TiZr2Si2 (P4/mbm)

TiZr2Si2 was modelled from TiTa2Si2 (P4/mbm) by replacing Ta by Zr.

Structure relaxed by r2SCAN in our DFT code. Relaxed separately: PBEsol (our DFT code).

Computing times, on virtual CPUs of a shared AMD EPYC server
Method | k-points | One run
r2SCAN (our DFT code) | 5×5×8 | 36 s on 1 CPU
PBEsol (our DFT code) | 5×5×8 | 22 s on 1 CPU
r2SCAN+rVV10 (VASP) | 5×5×8 | not given
r2SCAN-L (VASP) | 5×5×8 | not given
HSE06 (our DFT code) | 5×5×8 | 51 s on 4 CPUs
One run is the wall time to compute the 10-atom cell from scratch, at fixed geometry with those k-points, plus any analysis of its bands, orbitals and charges, which differs between methods.

The resistivity is only the part that phonons cause in a perfect, ordered crystal, by the Boltzmann equation with harmonic phonons and no thermal expansion. In tests, half of 74 compounds measured 1.1 to 2 times r2SCAN's value, or 1.2 to 2.1 times PBEsol's, in part from their defects. A quarter measured more, carbides often several times as much, and a few about a third less than was computed. The mean over directions is the inverse of the mean conductivity, and is near a polycrystal's value.

Formation energy (eV/atom): r2SCAN gives −0.899, PBEsol gives −0.920
Volume per atom (Å³): r2SCAN gives 17.69, PBEsol gives 17.25
Resistivity from phonons at 300 K (mean over directions), in μΩ cm: r2SCAN gives 48.1, PBEsol gives 44.1
Bulk modulus (GPa): PBEsol gives 147

It has no band gap in r2SCAN, and the states at the Fermi level are mainly Ti d and Zr d. It has none in HSE06 either.

At 0 K, r2SCAN finds no imaginary vibration in a supercell of 160 atoms.

The crystal is tetragonal (P4/mbm). Its primitive cell in extended XYZ format, in Å:
10
Lattice="6.8648 0 0 0 6.8648 0 0 0 3.7533" pbc="T T T"
Si 2.571 6.003 0
Si 4.294 0.861 0
Si 0.861 2.571 0
Si 6.003 4.294 0
Ti 0 0 0
Ti 3.432 3.432 0
Zr 1.194 4.627 1.877
Zr 5.67 2.238 1.877
Zr 2.238 1.194 1.877
Zr 4.627 5.67 1.877